Relaxed structures: SrCu

The crystal structure of SrCu was changed from P63/mmc to CuPt type, I4/mmm or CsCl type. The composition was held, and the atoms and the lattice relaxed within each structure's symmetry.

SrCu (P63/mmc), relaxed in r2SCAN (our DFT code):
{"group": "P6_3/mmc", "cell": {"a": 4.291, "c": 15.617}, "sites": [["Cu", "2b", 0, 0, 0.25], ["Cu", "2c", "1/3", "2/3", 0.25], ["Sr", "4f", "1/3", "2/3", 0.6216]]}

SrCu (P63/mmc), relaxed in PBEsol+D3(BJ) (Quantum ESPRESSO):
{"group": "P6_3/mmc", "cell": {"a": 4.184, "c": 14.651}, "sites": [["Cu", "2b", 0, 0, 0.25], ["Cu", "2c", "1/3", "2/3", 0.25], ["Sr", "4f", "1/3", "2/3", 0.6169]]}

SrCu (P63/mmc), relaxed in MS-B86bl (VASP):
{"group": "P6_3/mmc", "cell": {"a": 4.325, "c": 15.793}, "sites": [["Cu", "2b", 0, 0, 0.25], ["Cu", "2c", "1/3", "2/3", 0.25], ["Sr", "4f", "1/3", "2/3", 0.6221]]}

SrCu (P63/mmc), relaxed in HSE06 (our DFT code):
{"group": "P6_3/mmc", "cell": {"a": 4.391, "c": 15.444}, "sites": [["Cu", "2b", 0, 0, 0.25], ["Cu", "2c", "1/3", "2/3", 0.25], ["Sr", "4f", "1/3", "2/3", 0.6206]]}

SrCu (P63/mmc), relaxed in vdW-DF-cx (SIESTA):
{"group": "P6_3/mmc", "cell": {"a": 4.222, "c": 15.145}, "sites": [["Cu", "2b", 0, 0, 0.25], ["Cu", "2c", "1/3", "2/3", 0.25], ["Sr", "4f", "1/3", "2/3", 0.6178]]}

SrCu (I4/mmm), unstable to distortion according to a learned potential, relaxed in r2SCAN (our DFT code):
{"group": "I4/mmm", "cell": {"a": 11.027, "c": 4.301}, "sites": [["Cu", "8h", 0.2185, 0.2185, 0.5], ["Sr", "8i", 0, 0.263, 0]]}

SrCu (I4/mmm), unstable to distortion according to a learned potential, relaxed in PBEsol (our DFT code):
{"group": "I4/mmm", "cell": {"a": 10.812, "c": 4.269}, "sites": [["Cu", "8h", 0.2165, 0.2165, 0.5], ["Sr", "8i", 0, 0.2632, 0]]}

SrCu (I4/mmm), unstable to distortion according to a learned potential, relaxed in MS-B86bl (VASP):
{"group": "I4/mmm", "cell": {"a": 11.128, "c": 4.344}, "sites": [["Cu", "8h", 0.2185, 0.2185, 0.5], ["Sr", "8i", 0, 0.2622, 0]]}

SrCu (I4/mmm), unstable to distortion according to a learned potential, relaxed in HSE06 (our DFT code):
{"group": "I4/mmm", "cell": {"a": 11.166, "c": 4.351}, "sites": [["Cu", "8h", 0.216, 0.216, 0.5], ["Sr", "8i", 0, 0.2643, 0]]}

SrCu (I4/mmm), unstable to distortion according to a learned potential, relaxed in vdW-DF-cx (SIESTA):
{"group": "I4/mmm", "cell": {"a": 10.719, "c": 4.252}, "sites": [["Cu", "8h", 0.2134, 0.2134, 0.5], ["Sr", "8i", 0, 0.2676, 0]]}

SrCu (Pm-3m), relaxed in r2SCAN (our DFT code):
{"group": "Pm-3m", "cell": {"a": 3.749}, "sites": [["Cu", "1b", 0.5, 0.5, 0.5], ["Sr", "1a", 0, 0, 0]]}

SrCu (Pm-3m), relaxed in PBEsol (our DFT code):
{"group": "Pm-3m", "cell": {"a": 3.691}, "sites": [["Cu", "1b", 0.5, 0.5, 0.5], ["Sr", "1a", 0, 0, 0]]}

SrCu (Pm-3m), relaxed in PBEsol+D3(BJ) (Quantum ESPRESSO):
{"group": "Pm-3m", "cell": {"a": 3.601}, "sites": [["Cu", "1b", 0.5, 0.5, 0.5], ["Sr", "1a", 0, 0, 0]]}

SrCu (Pm-3m), relaxed in MS-B86bl (VASP):
{"group": "Pm-3m", "cell": {"a": 3.789}, "sites": [["Cu", "1b", 0.5, 0.5, 0.5], ["Sr", "1a", 0, 0, 0]]}

SrCu (Pm-3m), relaxed in HSE06 (our DFT code):
{"group": "Pm-3m", "cell": {"a": 3.836}, "sites": [["Cu", "1b", 0.5, 0.5, 0.5], ["Sr", "1a", 0, 0, 0]]}

SrCu (Pm-3m), relaxed in vdW-DF-cx (SIESTA):
{"group": "Pm-3m", "cell": {"a": 3.676}, "sites": [["Cu", "1b", 0.5, 0.5, 0.5], ["Sr", "1a", 0, 0, 0]]}
